Computed properties of Au3Se2 (P-421m)

The starting structure is that of Cu3Se2 (P-42_1m), with Cu replaced by Au.

VASP relaxed the cell in PBEsol, with PBE PAW potentials (Se, Au), a 500 eV cutoff, Gaussian smearing of 0.1 eV. A copy was also relaxed with the machine-learned potential PET-MAD-S 1.6.

Computing times, on virtual CPUs of a shared server
Method | k-points | One run
PBEsol (VASP) | 5×5×7 | 2.3 min on 1 CPU
r2SCAN+rVV10 (VASP) | 5×5×7 | 3.8 min on 4 CPUs
PET-MAD-S 1.6 | n/a | under 1 s on 1 CPU
One run is the wall time to compute the 10-atom cell from scratch, at fixed geometry with those k-points, plus any analysis of its bands, orbitals and charges, which differs between methods.

A machine-learned potential finds that this structure, once disturbed, distorts and gains at least 127 meV per atom. The density of states is a broadened average over interpolated bands, and can be 20% or more from the value at the Fermi level itself.

The crystal is tetragonal (P-421m). Its primitive cell in POSCAR format:
Au3Se2
1.0
6.7261 0 0
0 6.7261 0
0 0 4.8191
Se Au
4 6
Direct
0.2601 0.7601 0.274
0.7601 0.7399 0.726
0.2399 0.2601 0.726
0.7399 0.2399 0.274
0.5 0.5 0
0 0 0
0.1524 0.6524 0.7575
0.6524 0.8476 0.2425
0.3476 0.1524 0.2425
0.8476 0.3476 0.7575

At 0 K, PET-MAD-S 1.6 finds it unstable, with imaginary vibration at the zone centre (down to 28i cm⁻¹). In PBEsol it is unstable against its elements.

Method | Formation energy (eV/atom) | Volume per atom (Å³) | Density of states at E_F (states/eV per atom)
PBEsol | 0.150 | 21.80 | 0.71
PET-MAD-S 1.6 | 0.153 | 22.67 | n/a

It has no band gap in PBEsol, and the states at the Fermi level are mainly Au d and Se p.